Relaxed structures: CePtSi

Films of CePtSi with (100) faces were cut to different thicknesses. Each has the bulk's composition, and bare surfaces. The in-plane lattice was held at the bulk's, and all atoms relaxed.

The (100) surface of CePtSi (I41md), 4.1 Å film, relaxed in r2SCAN:
12
Lattice="4.1216 0 0 0 14.6552 0 0 0 15.0354" pbc="T T F"
Ce 2.061 6.662 6.019
Si 0 4.448 6.42
Ce 0 11.589 6.42
Pt 2.061 13.69 7.032
Si 0 8.617 7.156
Pt 2.061 9.76 7.323
Pt 0 2.433 7.713
Si 2.061 1.289 7.879
Pt 0 6.362 8.003
Ce 2.061 4.262 8.615
Si 2.061 11.776 8.616
Ce 0 13.99 9.016

The (100) surface of CePtSi (I41md), 4.1 Å film, relaxed in PBEsol:
12
Lattice="4.0707 0 0 0 14.6371 0 0 0 15.0354" pbc="T T F"
Ce 2.035 6.717 6.086
Si 0 4.489 6.352
Ce 0 11.534 6.484
Pt 2.035 13.617 6.991
Si 0 8.587 7.318
Pt 2.035 9.756 7.451
Pt 0 2.438 7.584
Si 2.035 1.268 7.717
Pt 0 6.298 8.044
Ce 2.035 4.215 8.552
Si 2.035 11.807 8.684
Ce 0 14.035 8.949

The (100) surface of CePtSi (I41md), 6.1 Å film, relaxed in r2SCAN:
18
Lattice="4.1216 0 0 0 14.6552 0 0 0 17.0707" pbc="T T F"
Si 2.061 1.225 6.34
Pt 0 2.375 6.539
Si 0 4.769 6.471
Ce 2.061 6.953 6.641
Pt 2.061 13.529 6.6
Ce 0 11.257 6.712
Ce 0 0.032 8.535
Ce 2.061 3.56 8.535
Pt 0 6.091 8.535
Si 0 8.528 8.535
Pt 2.061 9.732 8.535
Si 2.061 12.174 8.535
Ce 2.061 6.953 10.43
Ce 0 11.257 10.358
Pt 0 2.375 10.532
Pt 2.061 13.529 10.471
Si 0 4.769 10.599
Si 2.061 1.225 10.731

The (100) surface of CePtSi (I41md), 6.1 Å film, relaxed in PBEsol:
18
Lattice="4.0707 0 0 0 14.6371 0 0 0 17.0707" pbc="T T F"
Si 2.035 1.212 6.415
Si 0 4.775 6.471
Pt 0 2.397 6.577
Pt 2.035 13.491 6.603
Ce 2.035 6.986 6.668
Ce 0 11.219 6.719
Ce 2.035 3.553 8.535
Pt 0 6.08 8.535
Si 0 8.51 8.535
Pt 2.035 9.73 8.535
Si 2.035 12.157 8.535
Ce 0 14.634 8.535
Ce 2.035 6.986 10.403
Ce 0 11.219 10.352
Pt 0 2.397 10.493
Pt 2.035 13.491 10.468
Si 0 4.775 10.6
Si 2.035 1.212 10.656

The (100) surface of CePtSi (I41md), 8.1 Å film, relaxed in r2SCAN:
24
Lattice="4.1216 0 0 0 14.6552 0 0 0 19.1061" pbc="T T F"
Si 0 4.754 6.403
Si 2.061 1.223 6.45
Pt 0 2.386 6.533
Ce 2.061 6.966 6.616
Pt 2.061 13.518 6.63
Ce 0 11.331 6.669
Pt 2.061 9.733 8.155
Pt 0 6.073 8.448
Ce 2.061 3.547 8.539
Si 0 8.529 8.485
Ce 0 0.006 8.562
Si 2.061 12.156 8.635
Si 0 4.829 10.471
Ce 2.061 7.334 10.545
Si 2.061 1.202 10.621
Ce 0 10.874 10.567
Pt 2.061 13.4 10.658
Pt 0 2.405 10.951
Ce 2.061 4.003 12.437
Pt 0 6.19 12.476
Ce 0 14.294 12.49
Pt 2.061 9.714 12.573
Si 0 8.551 12.656
Si 2.061 12.082 12.703

The (100) surface of CePtSi (I41md), 8.1 Å film, relaxed in PBEsol:
24
Lattice="4.0707 0 0 0 14.6371 0 0 0 19.1061" pbc="T T F"
Si 0 4.769 6.392
Si 2.035 1.209 6.529
Pt 0 2.411 6.581
Ce 2.035 6.996 6.658
Ce 0 11.303 6.696
Pt 2.035 13.476 6.651
Pt 2.035 9.725 8.18
Pt 0 6.066 8.445
Ce 2.035 3.545 8.541
Si 0 8.51 8.55
Ce 0 14.616 8.557
Si 2.035 12.134 8.654
Si 0 4.815 10.452
Ce 2.035 7.298 10.549
Si 2.035 1.191 10.556
Ce 0 10.864 10.565
Pt 2.035 13.385 10.661
Pt 0 2.406 10.926
Ce 2.035 3.984 12.41
Ce 0 14.315 12.448
Pt 0 6.157 12.455
Pt 2.035 9.729 12.525
Si 0 8.528 12.577
Si 2.035 12.087 12.714

The (100) surface of CePtSi (I41md), 10.2 Å film, relaxed in r2SCAN:
30
Lattice="4.1216 0 0 0 14.6552 0 0 0 21.1414" pbc="T T F"
Si 2.061 1.227 6.394
Si 0 4.77 6.435
Pt 0 2.384 6.536
Ce 2.061 6.964 6.648
Ce 0 11.3 6.637
Pt 2.061 13.517 6.597
Pt 2.061 9.719 8.183
Ce 2.061 3.602 8.513
Pt 0 6.096 8.498
Si 0 8.538 8.512
Ce 0 14.618 8.515
Si 2.061 12.127 8.581
Si 2.061 1.165 10.571
Pt 0 2.417 10.571
Si 0 4.878 10.571
Ce 2.061 7.393 10.571
Ce 0 10.893 10.571
Pt 2.061 13.395 10.571
Ce 2.061 3.602 12.629
Pt 0 6.096 12.644
Si 0 8.538 12.63
Si 2.061 12.127 12.56
Ce 0 14.618 12.626
Pt 2.061 9.719 12.959
Ce 2.061 6.964 14.493
Ce 0 11.3 14.504
Pt 2.061 13.517 14.544
Pt 0 2.384 14.605
Si 2.061 1.227 14.748
Si 0 4.77 14.706

The (100) surface of CePtSi (I41md), 10.2 Å film, relaxed in PBEsol:
30
Lattice="4.0707 0 0 0 14.6371 0 0 0 21.1414" pbc="T T F"
Si 0 4.781 6.438
Si 2.035 1.215 6.49
Pt 0 2.408 6.599
Pt 2.035 13.477 6.622
Ce 2.035 6.988 6.693
Ce 0 11.281 6.668
Pt 2.035 9.714 8.216
Ce 2.035 3.599 8.535
Pt 0 6.086 8.507
Ce 0 14.585 8.537
Si 0 8.52 8.572
Si 2.035 12.109 8.602
Si 2.035 1.158 10.571
Pt 0 2.42 10.571
Si 0 4.861 10.571
Ce 2.035 7.355 10.571
Ce 0 10.879 10.571
Pt 2.035 13.387 10.571
Si 2.035 12.109 12.539
Ce 2.035 3.599 12.606
Pt 0 6.086 12.635
Si 0 8.52 12.569
Ce 0 14.585 12.604
Pt 2.035 9.714 12.926
Ce 2.035 6.988 14.449
Pt 0 2.408 14.542
Ce 0 11.281 14.474
Pt 2.035 13.477 14.519
Si 2.035 1.215 14.652
Si 0 4.781 14.703
